Crystal record: Al6AsP3Sb2 (P1)

Al6AsP3Sb2 was modelled from B3As2Sb (Imm2; itself made from BAs by substitution) by replacing 75% of the As by P in an ordered pattern, then replacing B by Al.

How was it computed?
We optimised the atoms and lattice with plane-wave r2SCAN in our DFT code. We then ran the hybrid HSE06 (VASP) on the result. For comparison we relaxed it with PBEsol (our DFT code).

Computing times, on virtual CPUs of a shared AMD EPYC server
Method | k-points | One run
r2SCAN (our DFT code) | 6×6×5 | 3.4 min on 1 CPU
PBEsol (our DFT code) | 6×6×5 | 2 min on 1 CPU
mBJ (VASP) | 6×6×5 | not given
LMBJ (VASP) | 6×6×5 | not given
HSE12s (VASP) | 3×3×3 | not given
HSE06 (VASP) | 3×3×3 | not given
One run is the wall time to compute the 12-atom cell from scratch, at fixed geometry with those k-points, plus any analysis of its bands, orbitals and charges, which differs between methods.

Spin-orbit coupling is left out of the properties listed below, though the crystal holds Sb. The formation energy's elemental references include orthorhombic P.

Where are the atoms?
data_Al6AsP3Sb2
_symmetry_space_group_name_H-M 'P1'
_symmetry_Int_Tables_number 1
_cell_length_a 7.024
_cell_length_b 7.024
_cell_length_c 7.026
_cell_angle_alpha 60.01
_cell_angle_beta 80.4
_cell_angle_gamma 70.5
loop_
_atom_site_label
_atom_site_fract_x
_atom_site_fract_y
_atom_site_fract_z
Al1 0.6361 0.4603 0.3521
Al2 0.1342 0.9542 0.3593
Al3 0.1071 0.6071 0.9987
Al4 0.6085 0.1043 0.0096
Al5 0.637 0.8058 0.6409
Al6 0.1259 0.3169 0.6394
P1 0.4991 0.8289 0.3412
P2 0.9998 0.3314 0.3362
P3 0.0001 0.6699 0.66
As1 0.4996 0.1688 0.6617
Sb1 0.0017 0.0005 0.0013
Sb2 0.501 0.5019 0.9996

What is known of its stability?
At 0 K, r2SCAN finds no imaginary vibration at the zone centre.

What does the calculation predict?
Property | Method and value
Band gap (eV) | r2SCAN gives 1.10, HSE06 gives 1.40, PBEsol gives 0.70
Formation energy (eV/atom) | r2SCAN gives −0.528, PBEsol gives −0.369
Volume per atom (Å³) | r2SCAN gives 23.59, PBEsol gives 23.43
Bulk modulus (GPa) | PBEsol gives 71

In r2SCAN the gap is direct; the valence edge is mainly Sb p.